Relaxed structures: ScPo

In ScPo, every Sc atom was replaced by Ti, Y, Zr or Hf. Each began in the structure of ScPo, and the atoms and the lattice relaxed within its symmetry.

ScPo (P63/mmc), relaxed in N12 (VASP):
{"group": "P6_3/mmc", "cell": {"a": 3.993, "c": 7.805}, "sites": [["Po", "2a", 0, 0, 0], ["Sc", "2c", "1/3", "2/3", 0.25]]}

ScPo (P63/mmc), relaxed in r2SCAN+SOC (our DFT code):
{"group": "P6_3/mmc", "cell": {"a": 4.081, "c": 7.79}, "sites": [["Po", "2a", 0, 0, 0], ["Sc", "2c", "1/3", "2/3", 0.25]]}

ScPo (P63/mmc), relaxed in HSE06 (our DFT code):
{"group": "P6_3/mmc", "cell": {"a": 4.065, "c": 7.735}, "sites": [["Po", "2a", 0, 0, 0], ["Sc", "2c", "1/3", "2/3", 0.25]]}

ScPo (P63/mmc), relaxed in rev-vdW-DF2 (CP2K):
{"group": "P6_3/mmc", "cell": {"a": 4.066, "c": 7.843}, "sites": [["Po", "2a", 0, 0, 0], ["Sc", "2c", "1/3", "2/3", 0.25]]}

TiPo (P63/mmc), relaxed in r2SCAN (our DFT code):
{"group": "P6_3/mmc", "cell": {"a": 3.727, "c": 7.917}, "sites": [["Po", "2a", 0, 0, 0], ["Ti", "2c", "1/3", "2/3", 0.25]]}

TiPo (P63/mmc), relaxed in PBEsol (our DFT code):
{"group": "P6_3/mmc", "cell": {"a": 3.647, "c": 7.913}, "sites": [["Po", "2a", 0, 0, 0], ["Ti", "2c", "1/3", "2/3", 0.25]]}

TiPo (P63/mmc), relaxed in N12 (VASP):
{"group": "P6_3/mmc", "cell": {"a": 3.626, "c": 7.966}, "sites": [["Po", "2a", 0, 0, 0], ["Ti", "2c", "1/3", "2/3", 0.25]]}

TiPo (P63/mmc), relaxed in r2SCAN+SOC (our DFT code):
{"group": "P6_3/mmc", "cell": {"a": 3.721, "c": 7.947}, "sites": [["Po", "2a", 0, 0, 0], ["Ti", "2c", "1/3", "2/3", 0.25]]}

TiPo (P63/mmc), relaxed in HSE06 (our DFT code):
{"group": "P6_3/mmc", "cell": {"a": 3.676, "c": 7.91}, "sites": [["Po", "2a", 0, 0, 0], ["Ti", "2c", "1/3", "2/3", 0.25]]}

TiPo (P63/mmc), relaxed in rev-vdW-DF2 (CP2K):
{"group": "P6_3/mmc", "cell": {"a": 3.739, "c": 7.994}, "sites": [["Po", "2a", 0, 0, 0], ["Ti", "2c", "1/3", "2/3", 0.25]]}

YPo (P63/mmc), relaxed in PBEsol (our DFT code):
{"group": "P6_3/mmc", "cell": {"a": 4.211, "c": 7.982}, "sites": [["Po", "2a", 0, 0, 0], ["Y", "2c", "1/3", "2/3", 0.25]]}

YPo (P63/mmc), relaxed in N12 (VASP):
{"group": "P6_3/mmc", "cell": {"a": 4.173, "c": 8.153}, "sites": [["Po", "2a", 0, 0, 0], ["Y", "2c", "1/3", "2/3", 0.25]]}

YPo (P63/mmc), relaxed in r2SCAN+SOC (our DFT code):
{"group": "P6_3/mmc", "cell": {"a": 4.273, "c": 8.083}, "sites": [["Po", "2a", 0, 0, 0], ["Y", "2c", "1/3", "2/3", 0.25]]}

YPo (P63/mmc), relaxed in HSE06 (our DFT code):
{"group": "P6_3/mmc", "cell": {"a": 4.268, "c": 7.998}, "sites": [["Po", "2a", 0, 0, 0], ["Y", "2c", "1/3", "2/3", 0.25]]}

YPo (P63/mmc), relaxed in rev-vdW-DF2 (CP2K):
{"group": "P6_3/mmc", "cell": {"a": 4.234, "c": 8.175}, "sites": [["Po", "2a", 0, 0, 0], ["Y", "2c", "1/3", "2/3", 0.25]]}

ZrPo (P63/mmc), relaxed in r2SCAN (our DFT code):
{"group": "P6_3/mmc", "cell": {"a": 3.812, "c": 8.428}, "sites": [["Po", "2a", 0, 0, 0], ["Zr", "2c", "1/3", "2/3", 0.25]]}

ZrPo (P63/mmc), relaxed in PBEsol (our DFT code):
{"group": "P6_3/mmc", "cell": {"a": 3.733, "c": 8.425}, "sites": [["Po", "2a", 0, 0, 0], ["Zr", "2c", "1/3", "2/3", 0.25]]}

ZrPo (P63/mmc), relaxed in N12 (VASP):
{"group": "P6_3/mmc", "cell": {"a": 3.705, "c": 8.533}, "sites": [["Po", "2a", 0, 0, 0], ["Zr", "2c", "1/3", "2/3", 0.25]]}

ZrPo (P63/mmc), relaxed in r2SCAN+SOC (our DFT code):
{"group": "P6_3/mmc", "cell": {"a": 3.802, "c": 8.466}, "sites": [["Po", "2a", 0, 0, 0], ["Zr", "2c", "1/3", "2/3", 0.25]]}

ZrPo (P63/mmc), relaxed in HSE06 (our DFT code):
{"group": "P6_3/mmc", "cell": {"a": 3.772, "c": 8.406}, "sites": [["Po", "2a", 0, 0, 0], ["Zr", "2c", "1/3", "2/3", 0.25]]}

ZrPo (P63/mmc), relaxed in rev-vdW-DF2 (CP2K):
{"group": "P6_3/mmc", "cell": {"a": 3.797, "c": 8.566}, "sites": [["Po", "2a", 0, 0, 0], ["Zr", "2c", "1/3", "2/3", 0.25]]}

HfPo (P63/mmc), relaxed in r2SCAN (our DFT code):
{"group": "P6_3/mmc", "cell": {"a": 3.73, "c": 8.562}, "sites": [["Hf", "2c", "1/3", "2/3", 0.25], ["Po", "2a", 0, 0, 0]]}

HfPo (P63/mmc), relaxed in PBEsol (our DFT code):
{"group": "P6_3/mmc", "cell": {"a": 3.671, "c": 8.561}, "sites": [["Hf", "2c", "1/3", "2/3", 0.25], ["Po", "2a", 0, 0, 0]]}

HfPo (P63/mmc), relaxed in N12 (VASP):
{"group": "P6_3/mmc", "cell": {"a": 3.642, "c": 8.605}, "sites": [["Hf", "2c", "1/3", "2/3", 0.25], ["Po", "2a", 0, 0, 0]]}

HfPo (P63/mmc), relaxed in r2SCAN+SOC (our DFT code):
{"group": "P6_3/mmc", "cell": {"a": 3.72, "c": 8.604}, "sites": [["Hf", "2c", "1/3", "2/3", 0.25], ["Po", "2a", 0, 0, 0]]}

HfPo (P63/mmc), relaxed in HSE06 (our DFT code):
{"group": "P6_3/mmc", "cell": {"a": 3.709, "c": 8.567}, "sites": [["Hf", "2c", "1/3", "2/3", 0.25], ["Po", "2a", 0, 0, 0]]}

HfPo (P63/mmc), relaxed in rev-vdW-DF2 (CP2K):
{"group": "P6_3/mmc", "cell": {"a": 3.73, "c": 8.692}, "sites": [["Hf", "2c", "1/3", "2/3", 0.25], ["Po", "2a", 0, 0, 0]]}
